Relaxed structures: BaSr3Al2Nb2O12

In BaSr3Al2Nb2O12, every Sr atom was replaced by Mg, Ca or Pb. Each began in the structure of BaSr3Al2Nb2O12, and the atoms and the lattice relaxed within its symmetry.

BaMg3Al2Nb2O12 (I4mm), unstable to distortion according to a learned potential, relaxed in PBEsol:
{"group": "I4mm", "cell": {"a": 5.337, "c": 17.57}, "sites": [["Al", "4b", 0, 0.5, 0.4895], ["Ba", "2a", 0, 0, 0.3815], ["Mg", "2a", 0, 0, 0.0505], ["Mg", "2a", 0, 0, 0.5617], ["Mg", "2a", 0, 0, 0.8388], ["Nb", "4b", 0, 0.5, 0.2436], ["O", "4b", 0, 0.5, 0.1424], ["O", "4b", 0, 0.5, 0.3876], ["O", "8c", 0.2417, 0.2417, 0.7707], ["O", "8c", 0.2474, 0.2474, 0.5146]]}

BaCa3Al2Nb2O12 (I4mm), unstable to distortion according to a learned potential, relaxed in PBEsol:
{"group": "I4mm", "cell": {"a": 5.517, "c": 15.504}, "sites": [["Al", "4b", 0, 0.5, 0.0014], ["Ba", "2a", 0, 0, 0.3833], ["Ca", "2a", 0, 0, 0.1033], ["Ca", "2a", 0, 0, 0.5996], ["Ca", "2a", 0, 0, 0.9027], ["Nb", "4b", 0, 0.5, 0.2479], ["O", "4b", 0, 0.5, 0.1238], ["O", "4b", 0, 0.5, 0.3767], ["O", "8c", 0.245, 0.245, 0.0043], ["O", "8c", 0.2499, 0.2499, 0.7486]]}

BaPb3Al2Nb2O12 (I4mm), relaxed in PBEsol:
{"group": "I4mm", "cell": {"a": 5.595, "c": 15.686}, "sites": [["Al", "4b", 0, 0.5, 0.5], ["Ba", "2a", 0, 0, 0.3808], ["Nb", "4b", 0, 0.5, 0.2483], ["O", "4b", 0, 0.5, 0.1244], ["O", "4b", 0, 0.5, 0.377], ["O", "8c", 0.2477, 0.2477, 0.0026], ["O", "8c", 0.249, 0.249, 0.2521], ["Pb", "2a", 0, 0, 0.1053], ["Pb", "2a", 0, 0, 0.6044], ["Pb", "2a", 0, 0, 0.8916]]}

BaCa3Al2Nb2O12 (I4mm), held on the lattice of BaSr3Al2Nb2O12, relaxed in r2SCAN:
{"group": "I4mm", "cell": {"a": 5.59, "c": 15.681}, "sites": [["Al", "4b", 0, 0.5, 0.0018], ["Ba", "2a", 0, 0, 0.3833], ["Ca", "2a", 0, 0, 0.1031], ["Ca", "2a", 0, 0, 0.5995], ["Ca", "2a", 0, 0, 0.9035], ["Nb", "4b", 0, 0.5, 0.2476], ["O", "4b", 0, 0.5, 0.1243], ["O", "4b", 0, 0.5, 0.3762], ["O", "8c", 0.245, 0.245, 0.0045], ["O", "8c", 0.2499, 0.2499, 0.2482]]}

BaCa3Al2Nb2O12 (I4mm), held on the lattice of BaSr3Al2Nb2O12, relaxed in PBEsol:
{"group": "I4mm", "cell": {"a": 5.571, "c": 15.63}, "sites": [["Al", "4b", 0, 0.5, 0.0015], ["Ba", "2a", 0, 0, 0.3828], ["Ca", "2a", 0, 0, 0.1029], ["Ca", "2a", 0, 0, 0.5985], ["Ca", "2a", 0, 0, 0.9035], ["Nb", "4b", 0, 0.5, 0.2479], ["O", "4b", 0, 0.5, 0.1242], ["O", "4b", 0, 0.5, 0.3764], ["O", "8c", 0.245, 0.245, 0.0043], ["O", "8c", 0.2496, 0.2496, 0.2488]]}
